Tetragonal K2BaTa2O7 from first principles

K2BaTa2O7 was built from K2SrTa2O7 (I4/mmm) by replacing Sr by Ba.

How was it computed?
The geometry is from r2SCAN (our DFT code, 500 eV cutoff) under symmetry constraints. Single-point runs followed with the hybrid HSE06 (VASP). Values from PBEsol (our DFT code) and the machine-learned potential MACE-MPA-0 follow a separate relaxation.

Computing times, on virtual CPUs of a shared AMD EPYC server
Method | k-points | One run
r2SCAN (our DFT code) | 6×6×6 | 43 s on 1 CPU
PBEsol (our DFT code) | 6×6×6 | 27 s on 1 CPU
r2SCAN+D3(BJ) (our DFT code) | 6×6×6 | 31 s on 1 CPU
SCAN+rVV10 (VASP) | 6×6×6 | not given
HSE03 (VASP) | 3×3×3 | not given
HSE06 (VASP) | 4×4×4 | not given
MACE-MPA-0 | n/a | under 1 s on 1 CPU
One run is the wall time to compute the 12-atom cell from scratch, at fixed geometry with those k-points, plus any analysis of its bands, orbitals and charges, which differs between methods. Semilocal runs correct the energies, forces and stresses of HSE06 (VASP) for a coarse k-mesh, and a single run's time leaves them out.

A static permittivity above about 25 can be sensitive to the pseudopotentials for Ba and Ta. Programs then differ by 10 to 40%, and two that agree can share an error. The HSE06 k-mesh is coarse, which can put its gap about 0.05 eV off.

What does the calculation predict?
Property | r2SCAN | HSE06 | PBEsol | MACE-MPA-0
Band gap (eV) | 2.58 | 3.51 | 2.09 | n/a
Formation energy (eV/atom) | −2.991 | n/a | −2.807 | −2.878
Volume per atom (Å³) | 14.72 | n/a | 14.57 | 15.32
Mean static permittivity | 39.5 | n/a | 40.1 | n/a
Bulk modulus (GPa) | n/a | n/a | 107 | 97
Harmonic-mean electron mass (m_e) | 0.464 | n/a | 0.430 | n/a
Harmonic-mean hole mass (m_e) | 1.71 | n/a | 1.65 | n/a
Mean electronic permittivity | 3.94 | n/a | 4.29 | n/a

In r2SCAN the gap is indirect; the valence edge is mainly O p; the conduction edge is mainly Ta d. In VASP, PBEsol gives a mean static permittivity of 36.4 (while in our DFT code it gives 40.1).

What is known of its stability?
At 0 K, r2SCAN finds no imaginary vibration at the zone centre.

Where are the atoms?
Tetragonal, I4/mmm (No. 139), with a = 4.011 Å, c = 21.959 Å
O 2b (0, 0, 1/2), 4e (0, 0, 0.3171), 8g (0, 1/2, 0.0917)
K 4e (0, 0, 0.1932)
Ba 2a (0, 0, 0)
Ta 4e (0, 0, 0.4010)

Ta has 6 O at 1.84 to 2.17 Å.